Relaxed structures: Ca3PtZn3

In Ca3PtZn3, one Zn atom in 12 (9-fold site) was replaced by Cu or Hg. All runs used one cell of 28 atoms, in which the atoms and the lattice relaxed.

Ca3PtZn3 (P-1), relaxed in HSE06:
{"group": "P-1", "cell": {"a": 4.23, "b": 5.864, "c": 14.958, "alpha": 91.31, "beta": 98.11, "gamma": 111.02}, "sites": [["Ca", "2i", 0.0091, 0.2589, 0.7576], ["Ca", "2i", 0.1912, 0.3042, 0.0791], ["Ca", "2i", 0.3638, 0.3415, 0.3866], ["Pt", "2i", 0.3503, 0.0773, 0.6201], ["Zn", "2i", 0.1314, 0.8005, 0.4651], ["Zn", "2i", 0.3132, 0.8574, 0.767], ["Zn", "2i", 0.4812, 0.8873, 0.0772]]}

Cu substituting for Zn (9-fold site) in Ca3PtZn3 (P-1), 1 in 12, relaxed in r2SCAN:
28
Lattice="-5.348 2.1133 0.0307 5.358 6.3656 -0.0365 -1.0607 -2.1109 -14.3958" pbc="T T T"
Zn -0.365 0.008 -13.3
Ca -2.574 2.124 -13.265
Zn -0.364 4.251 -13.307
Ca 2.769 4.256 -13.313
Zn -1.566 0.011 -11.053
Zn -1.554 4.245 -11.057
Ca -4.756 0.003 -10.897
Ca 0.603 2.128 -10.927
Pt -0.22 0.007 -8.889
Pt -0.216 4.253 -8.892
Ca -2.442 2.121 -8.801
Ca 2.907 4.252 -8.837
Zn 0.603 2.132 -7.714
Zn 0.61 6.368 -7.702
Zn -1.67 -0.005 -6.672
Zn -1.658 4.242 -6.681
Ca 1.388 4.223 -5.554
Ca -3.975 2.139 -5.535
Pt -0.849 2.121 -5.508
Pt -0.84 6.357 -5.494
Ca -1.626 0.037 -3.459
Ca -1.659 4.201 -3.463
Zn 0.503 6.352 -3.352
Cu 0.482 2.125 -3.335
Ca 1.548 4.214 -1.185
Ca -3.83 2.141 -1.14
Zn -0.659 2.135 -1.143
Zn -0.656 6.346 -1.113

Cu substituting for Zn (9-fold site) in Ca3PtZn3 (P-1), 1 in 12, relaxed in PBEsol:
28
Lattice="-5.2902 2.1029 0.0479 5.2967 6.3254 -0.0541 -1.0005 -2.0973 -14.2115" pbc="T T T"
Ca 2.782 4.229 -13.156
Zn -0.307 0.01 -13.131
Ca -2.503 2.113 -13.091
Zn -0.305 4.225 -13.138
Zn -1.526 0.01 -10.907
Zn -1.517 4.22 -10.912
Ca 0.634 2.116 -10.787
Ca -4.664 0.004 -10.737
Pt -0.174 0.005 -8.76
Pt -0.172 4.228 -8.765
Ca -2.364 2.109 -8.678
Ca 2.926 4.224 -8.732
Zn 0.688 2.119 -7.613
Zn 0.698 6.329 -7.599
Zn -1.699 -0.001 -6.588
Zn -1.685 4.217 -6.598
Ca -3.934 2.131 -5.455
Ca 1.369 4.197 -5.491
Pt -0.833 2.11 -5.448
Pt -0.826 6.322 -5.441
Ca -1.599 0.039 -3.415
Ca -1.636 4.178 -3.421
Cu 0.504 2.114 -3.295
Zn 0.523 6.317 -3.314
Ca 1.527 4.186 -1.181
Ca -3.788 2.131 -1.115
Zn -0.665 2.12 -1.128
Zn -0.665 6.308 -1.1

Cu substituting for Zn (9-fold site) in Ca3PtZn3 (P-1), 1 in 12, relaxed in HSE06:
28
Lattice="-5.4513 2.1017 -0.0051 5.4632 6.335 0.0012 -1.1815 -2.1041 -14.7587" pbc="T T T"
Zn -0.456 0.005 -13.628
Ca -2.731 2.111 -13.602
Zn -0.456 4.23 -13.636
Ca 2.717 4.235 -13.615
Zn -1.697 0.01 -11.325
Zn -1.685 4.224 -11.328
Ca -4.941 0.003 -11.186
Ca 0.519 2.117 -11.177
Pt -0.326 0.007 -9.151
Pt -0.319 4.233 -9.157
Ca -2.591 2.11 -9.043
Ca 2.861 4.231 -9.046
Zn 0.464 2.122 -7.899
Zn 0.468 6.335 -7.881
Zn -1.653 -0.015 -6.853
Zn -1.636 4.223 -6.862
Ca -4.054 2.127 -5.688
Ca 1.415 4.195 -5.669
Pt -0.875 2.106 -5.622
Pt -0.858 6.32 -5.586
Ca -1.658 0.037 -3.569
Ca -1.684 4.171 -3.573
Cu 0.501 2.111 -3.424
Zn 0.517 6.316 -3.44
Ca -3.896 2.125 -1.196
Zn -0.688 2.127 -1.176
Ca 1.589 4.196 -1.204
Zn -0.684 6.31 -1.143

Hg substituting for Zn (9-fold site) in Ca3PtZn3 (P-1), 1 in 12, relaxed in r2SCAN:
28
Lattice="-5.3979 2.1053 0.0171 5.4079 6.3421 -0.0216 -1.1089 -2.1052 -14.5469" pbc="T T T"
Zn -0.429 0.021 -13.401
Ca -2.656 2.127 -13.379
Zn -0.419 4.222 -13.424
Ca 2.751 4.226 -13.393
Zn -1.62 0.011 -11.155
Zn -1.609 4.226 -11.174
Ca -4.842 0.006 -11.02
Ca 0.561 2.116 -11.042
Pt -0.258 0.005 -9.002
Pt -0.255 4.239 -9.02
Ca 2.882 4.232 -8.959
Ca -2.497 2.114 -8.897
Zn 0.557 2.129 -7.824
Zn 0.538 6.338 -7.796
Zn -1.687 -0.043 -6.782
Zn -1.661 4.259 -6.784
Ca -4.016 2.117 -5.651
Pt -0.94 2.105 -5.672
Ca 1.409 4.221 -5.654
Pt -0.834 6.337 -5.545
Ca -1.611 4.201 -3.526
Ca 3.737 6.363 -3.545
Zn 0.517 6.352 -3.377
Hg 0.677 2.097 -3.338
Ca -3.855 2.096 -1.09
Ca 1.57 4.234 -1.132
Zn -0.667 6.332 -1.116
Zn -0.729 2.107 -1.021

Hg substituting for Zn (9-fold site) in Ca3PtZn3 (P-1), 1 in 12, relaxed in PBEsol:
28
Lattice="-5.3417 2.0893 0.0276 5.3511 6.2925 -0.0316 -1.0689 -2.0896 -14.3905" pbc="T T T"
Zn -0.384 0.021 -13.258
Zn -0.376 4.188 -13.278
Ca 2.748 4.193 -13.254
Ca -2.602 2.11 -13.234
Zn -1.584 4.19 -11.052
Zn -1.595 0.012 -11.035
Ca -4.767 0.007 -10.888
Ca 0.582 2.098 -10.92
Pt -0.228 0.005 -8.898
Pt -0.225 4.204 -8.913
Ca 2.887 4.198 -8.868
Ca -2.436 2.097 -8.795
Zn 0.627 2.111 -7.734
Zn 0.607 6.289 -7.709
Zn -1.713 -0.04 -6.714
Zn -1.691 4.225 -6.716
Ca -3.977 2.099 -5.59
Pt -0.918 2.088 -5.614
Ca 1.386 4.19 -5.604
Pt -0.825 6.288 -5.494
Ca -1.593 4.174 -3.492
Ca 3.698 6.308 -3.522
Hg 0.675 2.079 -3.304
Zn 0.531 6.305 -3.342
Ca -3.811 2.076 -1.066
Ca 1.554 4.204 -1.118
Zn -0.672 6.286 -1.102
Zn -0.729 2.086 -1.013

Hg substituting for Zn (9-fold site) in Ca3PtZn3 (P-1), 1 in 12, relaxed in HSE06:
28
Lattice="-5.4886 2.1033 -0.006 5.4973 6.3321 0.0039 -1.1919 -2.1063 -14.8681" pbc="T T T"
Zn -0.488 0.019 -13.694
Ca -2.772 2.118 -13.674
Zn -0.475 4.211 -13.714
Ca 2.727 4.217 -13.664
Zn -1.707 0.01 -11.391
Zn -1.697 4.215 -11.408
Ca -4.98 0.006 -11.263
Ca 0.515 2.108 -11.259
Pt -0.328 0.001 -9.227
Pt -0.322 4.231 -9.243
Ca -2.604 2.111 -9.107
Ca 2.868 4.222 -9.141
Zn 0.451 2.122 -7.981
Zn 0.442 6.328 -7.954
Zn -1.668 -0.039 -6.941
Zn -1.64 4.248 -6.943
Ca -4.082 2.116 -5.779
Pt -0.952 2.1 -5.753
Ca 1.429 4.211 -5.757
Pt -0.849 6.327 -5.641
Ca -1.662 4.197 -3.627
Ca 3.792 6.349 -3.623
Zn 0.52 6.339 -3.462
Hg 0.661 2.096 -3.416
Ca 1.601 4.224 -1.162
Ca -3.911 2.096 -1.146
Zn -0.743 2.103 -1.066
Zn -0.692 6.319 -1.146
